Relaxed structures: U2CuAuSn2

The amount of Ga in U2CuAuSn2 was varied, by putting it in place of one Sn atom (next to 2 Au, 3 Cu and 6 U) in cells of 36, 18 and 12 atoms. In each cell the atoms and the lattice relaxed.

U2CuAuSn2 (P-6m2), spin-polarized, relaxed in PBEsol:
{"group": "P-6m2", "cell": {"a": 4.917, "c": 5.775}, "sites": [["Au", "1a", 0, 0, 0], ["Cu", "1d", "1/3", "2/3", 0.5], ["Sn", "1b", 0, 0, 0.5], ["Sn", "1c", "1/3", "2/3", 0], ["U", "2i", "2/3", "1/3", 0.2755]]}

U2CuAuSn2 (P-6m2), spin-polarized, relaxed in rVV10:
{"group": "P-6m2", "cell": {"a": 5.039, "c": 5.986}, "sites": [["Au", "1a", 0, 0, 0], ["Cu", "1d", "1/3", "2/3", 0.5], ["Sn", "1b", 0, 0, 0.5], ["Sn", "1c", "1/3", "2/3", 0], ["U", "2i", "2/3", "1/3", 0.2623]]}

U2CuAuSn2 (P-6m2), spin-polarized, relaxed in r2SCAN:
{"group": "P-6m2", "cell": {"a": 4.999, "c": 5.862}, "sites": [["Au", "1a", 0, 0, 0], ["Cu", "1d", "1/3", "2/3", 0.5], ["Sn", "1b", 0, 0, 0.5], ["Sn", "1c", "1/3", "2/3", 0], ["U", "2i", "2/3", "1/3", 0.2642]]}

U2CuAuSn2 (P-6m2), spin-polarized, relaxed in HSE06:
{"group": "P-6m2", "cell": {"a": 4.976, "c": 6.002}, "sites": [["Au", "1a", 0, 0, 0], ["Cu", "1d", "1/3", "2/3", 0.5], ["Sn", "1b", 0, 0, 0.5], ["Sn", "1c", "1/3", "2/3", 0], ["U", "2i", "2/3", "1/3", 0.2554]]}

Ga substituting for Sn (next to 2 Au, 3 Cu and 6 U) in U2CuAuSn2 (P-6m2), 8.33% Ga, spin-polarized, relaxed in PBEsol:
{"group": "P-62m", "cell": {"a": 8.472, "c": 11.574}, "sites": [["Au", "2e", 0, 0, 0.2546], ["Au", "4h", "1/3", "2/3", 0.2508], ["Cu", "3f", 0, 0.334, 0], ["Cu", "3g", 0, 0.3279, 0.5], ["Ga", "1b", 0, 0, 0.5], ["Sn", "1a", 0, 0, 0], ["Sn", "2c", "1/3", "2/3", 0], ["Sn", "2d", "1/3", "2/3", 0.5], ["Sn", "6i", 0, 0.3356, 0.2503], ["U", "6i", 0, 0.6679, 0.1118], ["U", "6i", 0, 0.675, 0.3893]]}

Ga substituting for Sn (next to 2 Au, 3 Cu and 6 U) in U2CuAuSn2 (P-6m2), 8.33% Ga, spin-polarized, relaxed in r2SCAN:
{"group": "P-62m", "cell": {"a": 8.612, "c": 11.752}, "sites": [["Au", "2e", 0, 0, 0.2459], ["Au", "4h", "1/3", "2/3", 0.249], ["Cu", "3f", 0, 0.6736, 0], ["Cu", "3g", 0, 0.6654, 0.5], ["Ga", "1a", 0, 0, 0], ["Sn", "1b", 0, 0, 0.5], ["Sn", "2c", "1/3", "2/3", 0], ["Sn", "2d", "1/3", "2/3", 0.5], ["Sn", "6i", 0, 0.6639, 0.2494], ["U", "6i", 0, 0.3257, 0.1165], ["U", "6i", 0, 0.3318, 0.3818]]}

Ga substituting for Sn (next to 2 Au, 3 Cu and 6 U) in U2CuAuSn2 (P-6m2), 16.7% Ga, spin-polarized, relaxed in PBEsol:
{"group": "R32", "cell": {"a": 8.423, "c": 17.415}, "sites": [["Au", "3b", 0, 0, 0.5], ["Au", "6c", 0, 0, 0.1642], ["Cu", "9d", 0, 0.3279, 0], ["Ga", "3a", 0, 0, 0], ["Sn", "6c", 0, 0, 0.3328], ["Sn", "9e", 0, 0.3314, 0.5], ["U", "18f", 0.0005, 0.6746, 0.9267]]}

Ga substituting for Sn (next to 2 Au, 3 Cu and 6 U) in U2CuAuSn2 (P-6m2), 25% Ga, spin-polarized, relaxed in PBEsol:
12
Lattice="4.8407 0 0 -2.4203 4.1921 0 0 0 11.6035" pbc="T T T"
Sn 2.42 1.397 1.458
Au 0 2.795 1.528
U 0 0 3.093
Cu 2.42 1.397 4.351
Ga 0 2.795 4.351
U 0 0 5.61
Sn 2.42 1.397 7.245
Au 0 2.795 7.175
U 0 0 8.869
Cu 2.42 1.397 10.153
Sn 0 2.795 10.153
U 0 0 11.437

Ga substituting for Sn (next to 2 Au, 3 Cu and 6 U) in U2CuAuSn2 (P-6m2), 25% Ga, spin-polarized, relaxed in rVV10:
12
Lattice="4.9656 0 0 -2.4828 4.3003 0 0 0 12.0004" pbc="T T T"
Sn 2.483 1.433 1.524
Au 0 2.867 1.594
U 0 0 3.155
Cu 2.483 1.433 4.5
Ga 0 2.867 4.5
U 0 0 5.846
Au 0 2.867 7.407
Sn 2.483 1.433 7.476
U 0 0 9.075
Cu 2.483 1.433 10.5
Sn 0 2.867 10.5
U 0 0 11.925

Ga substituting for Sn (next to 2 Au, 3 Cu and 6 U) in U2CuAuSn2 (P-6m2), 25% Ga, spin-polarized, relaxed in r2SCAN:
12
Lattice="4.9304 0 0 -2.4652 4.2699 0 0 0 11.7353" pbc="T T T"
Sn 2.465 1.423 1.491
Au 0 2.847 1.551
U 0 0 3.054
Cu 2.465 1.423 4.401
Ga 0 2.847 4.401
U 0 0 5.747
Sn 2.465 1.423 7.31
Au 0 2.847 7.251
U 0 0 8.871
Cu 2.465 1.423 10.268
Sn 0 2.847 10.268
U 0 0 11.665
